MnHf3O4F6 (Fm-3m)

The starting structure is that of PbZr3O4F6 (Fm-3m), with Pb replaced by Mn, and Zr replaced by Hf.

VASP relaxed the atoms and the lattice in PBE+U, with PBE PAW potentials (O, F, Mn_pv, Hf_pv), a 520 eV cutoff, Gaussian smearing of 0.05 eV, U = 3.9 eV on Mn d and 4×4×4 k-points along the computed cell's own vectors. r2SCAN was run once at that geometry, with no U, from the same starting spins. The spins are collinear and spin–orbit coupling is left out, so no moment has an orbital part. An atom's moment is the part within a sphere round it, so the atoms' moments needn't add up to the cell's. In a test, such moments on V to Ni lay typically 0.2 to 0.4 μB from measured ordered moments. In a test, a search of spin orders like the one below ended with antiparallel spins for three in four known antiferromagnets, and with parallel ones for seven in eight ferromagnets.

Computing times, on virtual CPUs of a shared Intel Xeon server
Method | k-points | Work | Runs | Total CPU time
PBE+U (VASP) | 4×4×4 | 1 cell of 28 atoms, relaxed | 4 | 85 min
r2SCAN (VASP) | 4×4×4 | 1 cell of 28 atoms, fixed geometry | 1 | 60 min
A total includes any relaxation, mostly from another method's geometry, and further runs for band edges, spin states, other properties or references, whose cells and meshes can differ.

A machine-learned potential finds that the relaxed structure, once disturbed, distorts and gains about 12 meV per atom or more. The PBE+U formation energy is against the pure elements, each relaxed by the same method but with no U on Mn. It includes the fitted corrections of Wang et al. (2021) that the Materials Project uses: −0.687 eV for each O, −0.462 eV for each F and −1.668 eV for each Mn. In a test on known compounds, such values lay typically 0.05 eV per atom from measured enthalpies, and over 0.18 in one case of ten. It doesn't show whether the crystal is stable against other compounds.

The crystal is cubic (Fm-3m). Its 28-atom cell in extended XYZ format, in Å:
28
Lattice="0 5.3847 5.3847 5.3847 0 5.3847 5.3847 5.3847 0" pbc="T T T"
O 6.683 9.471 6.683
O 4.087 4.087 1.298
O 1.298 4.087 4.087
O 1.298 1.298 1.298
O 9.471 6.683 6.683
O 9.471 9.471 9.471
O 6.683 6.683 9.471
O 4.087 1.298 4.087
F 7.143 3.626 5.385
F 5.385 3.626 7.143
F 5.385 3.626 3.626
F 7.143 7.143 5.385
F 3.626 3.626 5.385
F 7.143 5.385 7.143
F 7.143 5.385 3.626
F 5.385 7.143 7.143
F 3.626 5.385 3.626
F 3.626 5.385 7.143
F 5.385 7.143 3.626
F 3.626 7.143 5.385
Mn 8.077 8.077 8.077
Mn 2.692 2.692 2.692
Hf 5.385 5.385 2.424
Hf 8.345 5.385 5.385
Hf 2.424 5.385 5.385
Hf 5.385 2.424 5.385
Hf 5.385 8.345 5.385
Hf 5.385 5.385 8.345

Spin moments in μB, in the same order of atoms:
PBE+U: 0.00 0.00 0.00 0.00 0.00 0.00 0.00 0.00 0.00 0.00 0.00 0.00 0.00 0.00 0.00 0.00 0.00 0.00 0.00 0.00 4.71 −4.71 0.00 0.00 0.00 0.00 0.00 0.00
r2SCAN: 0.01 −0.01 −0.01 −0.01 0.01 0.01 0.01 −0.01 0.00 0.00 0.00 0.00 0.00 0.00 0.00 0.00 0.00 0.00 0.00 0.00 4.65 −4.65 0.00 0.00 0.00 0.00 0.00 0.00

Net spin moment of the 28-atom cell: PBE+U gives 0.00 μB, r2SCAN gives 0.00 μB
Formation energy: PBE+U gives −3.783 eV/atom
Volume: PBE+U gives 11.15 Å³ per atom

In PBE+U the state given has antiparallel spins that cancel, and a gap at the computed k-points. Its spins started with sizes of 5 μB on Mn. The crystal was first relaxed from a start with parallel spins, and one other pattern of signs was then tried at that geometry. That lay 2 meV per atom of Mn below the first state, so it was relaxed in its turn and is the one given. The first had parallel spins, with a net moment of 10.00 μB for this cell. So small a difference leaves the true order open. The relaxation kept the symmetry of the atoms and their starting spins. Any distortions of under 0.02 Å were then averaged out.